Relaxed structures: CaNi2Ga

Films of CaNi2Ga were cut with (10-10) or (11-20) faces. Each has the bulk's composition, and bare surfaces. Indices refer to the conventional cell of the ordered crystal (P63/mmc). The in-plane lattice was held at the bulk's, and all atoms relaxed.

CaNi2Ga (P63/mmc), relaxed in r2SCAN+rVV10:
{"group": "P6_3/mmc", "cell": {"a": 4.084, "c": 9.696}, "sites": [["Ca", "2c", "1/3", "2/3", 0.25], ["Ga", "2a", 0, 0, 0], ["Ni", "4f", "1/3", "2/3", 0.5345]]}

The (10-10) surface of CaNi2Ga (P63/mmc), 10.6 Å film, relaxed in r2SCAN+rVV10:
24
Lattice="4.0844 0 0 0 9.6964 0 0 0 22.4298" pbc="T T F"
Ni 0 5.242 6.646
Ni 0 9.303 6.646
Ca 0 2.424 6.725
Ga 2.042 0.027 7.652
Ga 2.042 4.821 7.652
Ca 0 7.272 8.795
Ni 0 0.386 8.869
Ni 0 4.462 8.869
Ni 2.042 5.198 10.034
Ni 2.042 9.347 10.034
Ca 2.042 2.424 10.1
Ga 0 0 11.215
Ga 0 4.848 11.215
Ca 2.042 7.272 12.33
Ni 2.042 0.35 12.396
Ni 2.042 4.499 12.396
Ca 0 2.424 13.635
Ni 0 5.235 13.561
Ni 0 9.31 13.561
Ga 2.042 4.875 14.778
Ga 2.042 9.669 14.778
Ca 0 7.272 15.705
Ni 0 0.393 15.784
Ni 0 4.455 15.784

The (11-20) surface of CaNi2Ga (P63/mmc), 10.2 Å film, relaxed in r2SCAN:
40
Lattice="9.7675 0 0 0 7.0991 0 0 0 21.1665" pbc="T T F"
Ca 7.326 1.166 6.476
Ga 0 3.55 6.506
Ga 4.884 3.55 6.506
Ca 2.442 5.933 6.476
Ni 0.296 1.167 6.58
Ni 4.588 1.167 6.58
Ni 5.179 5.932 6.58
Ni 9.472 5.932 6.58
Ca 2.442 2.371 8.504
Ni 5.262 2.37 8.539
Ni 9.39 2.37 8.539
Ni 0.378 4.729 8.539
Ni 4.506 4.729 8.539
Ca 7.326 4.728 8.504
Ga 0 0 8.583
Ga 4.884 0 8.583
Ni 0.357 1.198 10.583
Ni 4.527 1.198 10.583
Ca 7.326 1.191 10.583
Ga 0 3.55 10.583
Ga 4.884 3.55 10.583
Ca 2.442 5.908 10.583
Ni 5.241 5.901 10.583
Ni 9.411 5.901 10.583
Ga 0 0 12.583
Ga 4.884 0 12.583
Ni 5.262 2.37 12.627
Ni 9.39 2.37 12.627
Ni 0.378 4.729 12.627
Ni 4.506 4.729 12.627
Ca 2.442 2.371 12.662
Ca 7.326 4.728 12.662
Ni 0.296 1.167 14.586
Ni 4.588 1.167 14.586
Ni 5.179 5.932 14.586
Ni 9.472 5.932 14.586
Ca 7.326 1.166 14.691
Ga 0 3.55 14.661
Ga 4.884 3.55 14.661
Ca 2.442 5.933 14.691

The (11-20) surface of CaNi2Ga (P63/mmc), 10.2 Å film, relaxed in PBEsol:
40
Lattice="9.6326 0 0 0 7.0722 0 0 0 21.1665" pbc="T T F"
Ca 7.224 1.142 6.495
Ga 0 3.536 6.511
Ga 4.816 3.536 6.511
Ca 2.408 5.93 6.495
Ni 0.319 1.164 6.59
Ni 4.498 1.164 6.59
Ni 5.135 5.908 6.59
Ni 9.314 5.908 6.59
Ca 2.408 2.356 8.509
Ni 5.217 2.362 8.547
Ni 9.232 2.362 8.547
Ni 0.4 4.71 8.547
Ni 4.416 4.71 8.547
Ca 7.224 4.716 8.509
Ga 0 0 8.588
Ga 4.816 0 8.588
Ni 0.38 1.193 10.583
Ni 4.437 1.193 10.583
Ca 7.224 1.193 10.583
Ga 0 3.536 10.583
Ga 4.816 3.536 10.583
Ca 2.408 5.879 10.583
Ni 5.196 5.88 10.583
Ni 9.253 5.88 10.583
Ga 0 0 12.578
Ga 4.816 0 12.578
Ni 5.217 2.362 12.619
Ni 9.232 2.362 12.619
Ni 0.4 4.71 12.619
Ni 4.416 4.71 12.619
Ca 2.408 2.356 12.657
Ca 7.224 4.716 12.657
Ni 0.319 1.164 14.577
Ni 4.498 1.164 14.577
Ni 5.135 5.908 14.577
Ni 9.314 5.908 14.577
Ca 7.224 1.142 14.671
Ga 0 3.536 14.656
Ga 4.816 3.536 14.656
Ca 2.408 5.93 14.671

The (11-20) surface of CaNi2Ga (P63/mmc), 10.2 Å film, relaxed in r2SCAN+rVV10:
40
Lattice="9.6964 0 0 0 7.0744 0 0 0 21.1665" pbc="T T F"
Ca 7.272 1.167 6.475
Ga 0 3.537 6.51
Ga 4.848 3.537 6.51
Ca 2.424 5.908 6.475
Ni 0.308 1.164 6.588
Ni 4.54 1.164 6.588
Ni 5.157 5.911 6.588
Ni 9.388 5.911 6.588
Ca 2.424 2.358 8.512
Ni 5.234 2.363 8.545
Ni 9.311 2.363 8.545
Ni 0.386 4.711 8.545
Ni 4.463 4.711 8.545
Ca 7.272 4.717 8.512
Ga 0 0 8.587
Ga 4.848 0 8.587
Ni 0.367 1.192 10.583
Ni 4.481 1.192 10.583
Ca 7.272 1.19 10.583
Ga 0 3.537 10.583
Ga 4.848 3.537 10.583
Ca 2.424 5.884 10.583
Ni 5.215 5.883 10.583
Ni 9.329 5.883 10.583
Ga 0 0 12.58
Ga 4.848 0 12.58
Ni 5.234 2.363 12.622
Ni 9.311 2.363 12.622
Ni 0.386 4.711 12.622
Ni 4.463 4.711 12.622
Ca 2.424 2.358 12.654
Ca 7.272 4.717 12.654
Ni 0.308 1.164 14.578
Ni 4.54 1.164 14.578
Ni 5.157 5.911 14.578
Ni 9.388 5.911 14.578
Ca 7.272 1.167 14.692
Ga 0 3.537 14.656
Ga 4.848 3.537 14.656
Ca 2.424 5.908 14.692
